Relaxed structures: TiPtS2Te2

In TiPtS2Te2, every Ti atom was replaced by V, Sn or Ta. Each began in the structure of TiPtS2Te2, and the atoms and the lattice relaxed within its symmetry.

TiPtS2Te2 (P2/m), unstable to distortion according to a learned potential, relaxed in r2SCAN+D3(BJ) (VASP):
{"group": "P2/m", "cell": {"a": 6.177, "b": 3.596, "c": 6.526, "beta": 103.01}, "sites": [["Pt", "1a", 0, 0, 0], ["S", "2m", 0.2813, 0, 0.798], ["Te", "2n", 0.2217, 0.5, 0.279], ["Ti", "1e", 0.5, 0.5, 0]]}

TiPtS2Te2 (P2/m), unstable to distortion according to a learned potential, relaxed in LDA (SIESTA) (doubtful: it relaxed to a cell whose proportions differ from the given one's by over 8%):
{"group": "P2/m", "cell": {"a": 5.726, "b": 3.438, "c": 6.553, "beta": 104.58}, "sites": [["Pt", "1a", 0, 0, 0], ["S", "2m", 0.2742, 0, 0.7802], ["Te", "2n", 0.2444, 0.5, 0.3101], ["Ti", "1e", 0.5, 0.5, 0]]}

VPtS2Te2 (P2/m), spin-polarized, unstable to distortion according to a learned potential, relaxed in r2SCAN+D3(BJ) (VASP):
{"group": "P2/m", "cell": {"a": 6.046, "b": 3.415, "c": 6.586, "beta": 95.92}, "sites": [["Pt", "1a", 0, 0, 0], ["S", "2m", 0.1922, 0, 0.7005], ["Te", "2n", 0.292, 0.5, 0.2013], ["V", "1f", 0, 0.5, 0.5]]}

SnPtS2Te2 (P2/m), relaxed in r2SCAN+D3(BJ) (VASP):
{"group": "P2/m", "cell": {"a": 6.145, "b": 3.853, "c": 6.572, "beta": 97.2}, "sites": [["Pt", "1a", 0, 0, 0], ["S", "2m", 0.2092, 0, 0.7156], ["Sn", "1f", 0, 0.5, 0.5], ["Te", "2n", 0.2658, 0.5, 0.1736]]}

TaPtS2Te2 (P2/m), unstable to distortion according to a learned potential, relaxed in r2SCAN+D3(BJ) (VASP):
{"group": "P2/m", "cell": {"a": 6.365, "b": 3.554, "c": 6.657, "beta": 106.35}, "sites": [["Pt", "1a", 0, 0, 0], ["S", "2m", 0.263, 0, 0.7981], ["Ta", "1e", 0.5, 0.5, 0], ["Te", "2n", 0.2457, 0.5, 0.2805]]}

TaPtS2Te2 (P2/m), unstable to distortion according to a learned potential, relaxed in LDA (SIESTA) (doubtful: it relaxed to a cell whose proportions differ from the given one's by over 8%):
{"group": "P2/m", "cell": {"a": 5.678, "b": 3.33, "c": 6.812, "beta": 104.07}, "sites": [["Pt", "1a", 0, 0, 0], ["S", "2m", 0.2635, 0, 0.7783], ["Ta", "1e", 0.5, 0.5, 0], ["Te", "2n", 0.257, 0.5, 0.3214]]}

SnPtS2Te2 (P2/m), held on the lattice of TiPtS2Te2, relaxed in r2SCAN+D3(BJ) (VASP):
{"group": "P2/m", "cell": {"a": 6.179, "b": 3.595, "c": 6.522, "beta": 102.86}, "sites": [["Pt", "1a", 0, 0, 0], ["S", "2m", 0.2609, 0, 0.7848], ["Sn", "1e", 0.5, 0.5, 0], ["Te", "2n", 0.2138, 0.5, 0.2782]]}

SnPtS2Te2 (P2/m), held on the lattice of TiPtS2Te2, relaxed in rev-vdW-DF2 (VASP):
{"group": "P2/m", "cell": {"a": 6.055, "b": 3.547, "c": 6.617, "beta": 104.5}, "sites": [["Pt", "1a", 0, 0, 0], ["S", "2m", 0.2493, 0, 0.7765], ["Sn", "1e", 0.5, 0.5, 0], ["Te", "2n", 0.228, 0.5, 0.2938]]}

SnPtS2Te2 (P2/m), held on the lattice of TiPtS2Te2, relaxed in LDA (SIESTA) (doubtful: it relaxed to a cell whose proportions differ from the given one's by over 8%):
{"group": "P2/m", "cell": {"a": 5.725, "b": 3.437, "c": 6.554, "beta": 104.58}, "sites": [["Pt", "1a", 0, 0, 0], ["S", "2m", 0.2437, 0, 0.7619], ["Sn", "1e", 0.5, 0.5, 0], ["Te", "2n", 0.2321, 0.5, 0.3159]]}
